Relaxed structures: NaMgLaWO6

In NaMgLaWO6, one Na atom in 4 was replaced by Rb or Sr. All runs used one cell of 40 atoms, in which the atoms and the lattice relaxed.

NaMgLaWO6 (C2/m), relaxed in r2SCAN+D3(BJ):
{"group": "C2/m", "cell": {"a": 7.737, "b": 7.835, "c": 7.84, "beta": 90.11}, "sites": [["La", "4h", 0, 0.2471, 0.5], ["Mg", "4i", 0.2481, 0.5, 0.2452], ["Na", "4g", 0, 0.2481, 0], ["O", "4i", 0.0093, 0.5, 0.6917], ["O", "4i", 0.0097, 0, 0.2051], ["O", "4i", 0.1959, 0.5, 0.992], ["O", "4i", 0.1972, 0, 0.4941], ["O", "8j", 0.2482, 0.2591, 0.7336], ["W", "4i", 0.2488, 0, 0.2324]]}

Rb substituting for Na in NaMgLaWO6 (C2/m), 1 in 4, relaxed in r2SCAN:
{"group": "C2", "cell": {"a": 17.675, "b": 7.883, "c": 7.817, "beta": 116.12}, "sites": [["La", "4c", 0.248, 0.7516, 0.7468], ["La", "4c", 0.2495, 0.2588, 0.7495], ["Mg", "4c", 0.1229, 0.0011, 0.3743], ["Mg", "4c", 0.1233, 0.5003, 0.8756], ["Na", "2a", 0, 0.2401, 0], ["Na", "2a", 0, 0.7482, 0], ["Na", "2b", 0, 0.2499, 0.5], ["O", "4c", 0.0061, 0.4993, 0.21], ["O", "4c", 0.0062, 0.0216, 0.7211], ["O", "4c", 0.1068, 0.9828, 0.0995], ["O", "4c", 0.1105, 0.4734, 0.5974], ["O", "4c", 0.1342, 0.7624, 0.8749], ["O", "4c", 0.1344, 0.737, 0.3927], ["O", "4c", 0.136, 0.2574, 0.3653], ["O", "4c", 0.1375, 0.2427, 0.9031], ["O", "4c", 0.1508, 0.0101, 0.6628], ["O", "4c", 0.1544, 0.5086, 0.163], ["O", "4c", 0.2473, 0.0023, 0.0501], ["O", "4c", 0.2479, 0.4973, 0.5452], ["Rb", "2b", 0, 0.7474, 0.5], ["W", "4c", 0.1187, 0.0046, 0.8758], ["W", "4c", 0.1191, 0.4957, 0.3669]]}

Rb substituting for Na in NaMgLaWO6 (C2/m), 1 in 4, relaxed in PBEsol:
{"group": "C2", "cell": {"a": 17.617, "b": 7.87, "c": 7.793, "beta": 116.13}, "sites": [["La", "4c", 0.2482, 0.7518, 0.747], ["La", "4c", 0.2495, 0.2598, 0.7496], ["Mg", "4c", 0.123, 0.001, 0.3749], ["Mg", "4c", 0.1233, 0.5005, 0.8756], ["Na", "2a", 0, 0.2406, 0], ["Na", "2a", 0, 0.7482, 0], ["Na", "2b", 0, 0.2501, 0.5], ["O", "4c", 0.0065, 0.5005, 0.2097], ["O", "4c", 0.0065, 0.0212, 0.7198], ["O", "4c", 0.1065, 0.9803, 0.0997], ["O", "4c", 0.11, 0.4718, 0.598], ["O", "4c", 0.1355, 0.7619, 0.8743], ["O", "4c", 0.1356, 0.7377, 0.3958], ["O", "4c", 0.1371, 0.2571, 0.3656], ["O", "4c", 0.1385, 0.243, 0.9053], ["O", "4c", 0.1525, 0.0109, 0.6644], ["O", "4c", 0.1558, 0.5096, 0.1644], ["O", "4c", 0.2475, 0.0023, 0.0531], ["O", "4c", 0.248, 0.4975, 0.5483], ["Rb", "2b", 0, 0.7466, 0.5], ["W", "4c", 0.1197, 0.0043, 0.8767], ["W", "4c", 0.1202, 0.4961, 0.3686]]}

Rb substituting for Na in NaMgLaWO6 (C2/m), 1 in 4, relaxed in r2SCAN+D3(BJ):
{"group": "C2", "cell": {"a": 17.605, "b": 7.858, "c": 7.787, "beta": 116.13}, "sites": [["La", "4c", 0.2479, 0.7518, 0.7467], ["La", "4c", 0.2495, 0.2585, 0.7495], ["Mg", "4c", 0.1228, 0.001, 0.3743], ["Mg", "4c", 0.1232, 0.5003, 0.8754], ["Na", "2a", 0, 0.2403, 0], ["Na", "2a", 0, 0.7479, 0], ["Na", "2b", 0, 0.2499, 0.5], ["O", "4c", 0.0056, 0.4993, 0.2085], ["O", "4c", 0.0056, 0.0222, 0.7197], ["O", "4c", 0.1062, 0.9827, 0.0994], ["O", "4c", 0.1102, 0.4731, 0.5975], ["O", "4c", 0.1339, 0.762, 0.8747], ["O", "4c", 0.1341, 0.7374, 0.3921], ["O", "4c", 0.1357, 0.257, 0.3647], ["O", "4c", 0.1373, 0.2431, 0.903], ["O", "4c", 0.1507, 0.0101, 0.6622], ["O", "4c", 0.1543, 0.5086, 0.1624], ["O", "4c", 0.2473, 0.0024, 0.0497], ["O", "4c", 0.2479, 0.4974, 0.5448], ["Rb", "2b", 0, 0.7474, 0.5], ["W", "4c", 0.1183, 0.0047, 0.8754], ["W", "4c", 0.1188, 0.4957, 0.3664]]}

Sr substituting for Na in NaMgLaWO6 (C2/m), 1 in 4, spin-polarized, relaxed in r2SCAN:
{"group": "C2", "cell": {"a": 17.563, "b": 7.894, "c": 7.813, "beta": 116.39}, "sites": [["La", "4c", 0.2484, 0.259, 0.7462], ["La", "4c", 0.2487, 0.7537, 0.7477], ["Mg", "4c", 0.1229, 0.0017, 0.373], ["Mg", "4c", 0.1237, 0.4992, 0.8762], ["Na", "2a", 0, 0.2465, 0], ["Na", "2a", 0, 0.7478, 0], ["Na", "2b", 0, 0.2487, 0.5], ["O", "4c", 0.0047, 0.5085, 0.2089], ["O", "4c", 0.0048, 0.0034, 0.7049], ["O", "4c", 0.105, 0.978, 0.0956], ["O", "4c", 0.1056, 0.4797, 0.5973], ["O", "4c", 0.1309, 0.7587, 0.8582], ["O", "4c", 0.1318, 0.7431, 0.4036], ["O", "4c", 0.133, 0.241, 0.9011], ["O", "4c", 0.1338, 0.2571, 0.3646], ["O", "4c", 0.1523, 0.0139, 0.6624], ["O", "4c", 0.1542, 0.5151, 0.1621], ["O", "4c", 0.2464, 0.9972, 0.0467], ["O", "4c", 0.2468, 0.4996, 0.5461], ["Sr", "2b", 0, 0.7391, 0.5], ["W", "4c", 0.1183, 0.0022, 0.8726], ["W", "4c", 0.1186, 0.4979, 0.3663]]}

Sr substituting for Na in NaMgLaWO6 (C2/m), 1 in 4, spin-polarized, relaxed in PBEsol:
{"group": "C2", "cell": {"a": 17.509, "b": 7.88, "c": 7.781, "beta": 116.35}, "sites": [["La", "4c", 0.2487, 0.2599, 0.7479], ["La", "4c", 0.2493, 0.7537, 0.7498], ["Mg", "4c", 0.1229, 0.0016, 0.3733], ["Mg", "4c", 0.1232, 0.4994, 0.8763], ["Na", "2a", 0, 0.2464, 0], ["Na", "2a", 0, 0.7487, 0], ["Na", "2b", 0, 0.2473, 0.5], ["O", "4c", 0.0049, 0.0023, 0.7037], ["O", "4c", 0.0051, 0.5093, 0.2089], ["O", "4c", 0.1047, 0.4791, 0.5968], ["O", "4c", 0.1057, 0.9762, 0.0968], ["O", "4c", 0.1318, 0.7574, 0.8567], ["O", "4c", 0.1326, 0.7429, 0.4059], ["O", "4c", 0.1337, 0.242, 0.9023], ["O", "4c", 0.1346, 0.2576, 0.3658], ["O", "4c", 0.1542, 0.0146, 0.6633], ["O", "4c", 0.1551, 0.5158, 0.1642], ["O", "4c", 0.247, 0.5, 0.5501], ["O", "4c", 0.247, 0.9972, 0.0483], ["Sr", "2b", 0, 0.7396, 0.5], ["W", "4c", 0.1195, 0.0016, 0.873], ["W", "4c", 0.1198, 0.4985, 0.3692]]}

Sr substituting for Na in NaMgLaWO6 (C2/m), 1 in 4, spin-polarized, relaxed in r2SCAN+D3(BJ):
{"group": "C2", "cell": {"a": 17.493, "b": 7.871, "c": 7.782, "beta": 116.39}, "sites": [["La", "4c", 0.2484, 0.2586, 0.7462], ["La", "4c", 0.2487, 0.7538, 0.7477], ["Mg", "4c", 0.1228, 0.0016, 0.3731], ["Mg", "4c", 0.1236, 0.4993, 0.8761], ["Na", "2a", 0, 0.2467, 0], ["Na", "2a", 0, 0.7476, 0], ["Na", "2b", 0, 0.2485, 0.5], ["O", "4c", 0.0042, 0.5084, 0.207], ["O", "4c", 0.0044, 0.0039, 0.7035], ["O", "4c", 0.1044, 0.9781, 0.0955], ["O", "4c", 0.1052, 0.4796, 0.5972], ["O", "4c", 0.1306, 0.7585, 0.8583], ["O", "4c", 0.1315, 0.7434, 0.403], ["O", "4c", 0.1327, 0.2414, 0.9006], ["O", "4c", 0.1335, 0.2566, 0.3644], ["O", "4c", 0.1522, 0.0137, 0.662], ["O", "4c", 0.1543, 0.5148, 0.1615], ["O", "4c", 0.2465, 0.9975, 0.0467], ["O", "4c", 0.2468, 0.4996, 0.5458], ["Sr", "2b", 0, 0.7393, 0.5], ["W", "4c", 0.118, 0.0023, 0.8725], ["W", "4c", 0.1183, 0.4978, 0.3657]]}
